Relaxed structures: Ge2Si3

In Ge2Si3, one Si atom in 18 (next to 4 Ge) was replaced by B, P or Ga. All runs used one cell of 30 atoms, in which the atoms and the lattice relaxed.

Ge2Si3 (C2/m), relaxed in PBEsol (VASP):
{"group": "C2/m", "cell": {"a": 6.758, "b": 3.904, "c": 16.063, "beta": 98.03}, "sites": [["Ge", "4i", 0.1253, 0, 0.3758], ["Ge", "4i", 0.2248, 0.5, 0.1747], ["Si", "4i", 0.0245, 0.5, 0.5736], ["Si", "4i", 0.0751, 0, 0.2253], ["Si", "4i", 0.1745, 0.5, 0.0237]]}

B substituting for Si (next to 4 Ge) in Ge2Si3 (C2/m), 1 in 18, relaxed in PBEsol (VASP):
30
Lattice="-5.8018 -3.3512 0.0113 -5.8005 3.3489 0.0225 1.9794 -1.1428 -15.7458" pbc="T T T"
Si -7.698 -0.043 -15.264
Si -3.814 -0.012 -15.276
Si 0.065 -0.038 -15.288
Ge -7.892 -0.134 -12.855
Ge 0.227 -0.131 -12.876
Ge -3.831 0.202 -12.866
Si -5.758 -1.141 -12.226
Si -1.893 -1.143 -12.237
B -3.823 2.207 -12.191
Ge -3.844 2.219 -10.083
Ge -1.915 -1.129 -9.854
Ge -5.781 -1.128 -9.842
Si -3.842 -2.299 -9.091
Si -5.732 1.125 -9.08
Si -1.945 1.123 -9.087
Si -3.859 -2.259 -6.751
Si -5.775 1.12 -6.74
Si -1.932 1.116 -6.749
Ge -7.708 -0.006 -5.916
Ge -3.85 -0.022 -5.927
Ge 0.008 -0.005 -5.92
Si -7.723 -0.002 -3.524
Si -3.861 -0.01 -3.535
Si 0.003 -0.002 -3.523
Ge -5.79 -1.116 -2.699
Ge -1.93 -1.128 -2.71
Ge -3.847 2.221 -2.714
Si -5.8 -1.109 -0.296
Si -1.941 -1.123 -0.308
Si -3.857 2.227 -0.308

P substituting for Si (next to 4 Ge) in Ge2Si3 (C2/m), 1 in 18, relaxed in PBEsol (VASP):
30
Lattice="-5.8628 -3.3643 0.0113 -5.8807 3.3952 0.0227 2.0065 -1.1585 -15.8328" pbc="T T T"
Si 0.054 -0.031 -15.453
Si -7.794 -0.015 -15.438
Si -3.866 -0.003 -15.449
Ge -3.869 -0.02 -13.054
Ge 0.025 -0.015 -13.057
Ge -7.78 -0.003 -13.042
P -3.89 2.246 -12.267
Si -1.923 -1.15 -12.238
Si -5.829 -1.124 -12.227
Ge -5.841 -1.124 -9.853
Ge -1.929 -1.139 -9.864
Ge -3.895 2.249 -9.874
Si -3.887 -2.252 -9.084
Si -5.856 1.128 -9.073
Si -1.934 1.116 -9.087
Si -3.892 -2.265 -6.743
Si -5.847 1.138 -6.732
Si -1.953 1.128 -6.746
Ge -7.809 0.015 -5.931
Ge -3.9 -0.004 -5.942
Ge 0.01 -0.006 -5.95
Si 0.012 -0.007 -3.552
Si -7.812 0.015 -3.538
Si -3.901 -0.001 -3.549
Ge -1.945 -1.13 -2.755
Ge -3.905 2.255 -2.755
Ge -5.857 -1.115 -2.744
Si -1.957 -1.127 -0.352
Si -5.866 -1.106 -0.34
Si -3.908 2.256 -0.347

Ga substituting for Si (next to 4 Ge) in Ge2Si3 (C2/m), 1 in 18, relaxed in PBEsol (VASP):
30
Lattice="-5.8655 -3.3882 0.0116 -5.8639 3.3855 0.0233 2.0022 -1.156 -15.9134" pbc="T T T"
Si -7.75 -0.026 -15.508
Si -3.854 -0.049 -15.52
Si 0.049 -0.028 -15.529
Ge -7.768 -0.01 -13.108
Ge -3.877 -0.042 -13.12
Ge 0.011 -0.006 -13.125
Si -5.824 -1.152 -12.332
Si -1.916 -1.154 -12.344
Ga -3.866 2.232 -12.312
Ge -5.842 -1.142 -9.922
Ge -1.933 -1.143 -9.934
Ge -3.894 2.248 -9.884
Si -3.884 -2.275 -9.109
Si -5.837 1.113 -9.097
Si -1.931 1.115 -9.118
Si -3.894 -2.256 -6.766
Si -5.859 1.113 -6.754
Si -1.936 1.118 -6.771
Ge -3.891 -0.004 -5.96
Ge 0.024 -0.014 -5.984
Ge -7.807 -0.016 -5.948
Si -7.813 -0.01 -3.55
Si -3.9 -0.002 -3.562
Si 0.011 -0.006 -3.588
Ge -5.851 -1.144 -2.768
Ge -1.937 -1.135 -2.78
Ge -3.899 2.251 -2.756
Si -5.858 -1.142 -0.362
Si -1.942 -1.129 -0.373
Si -3.91 2.258 -0.35
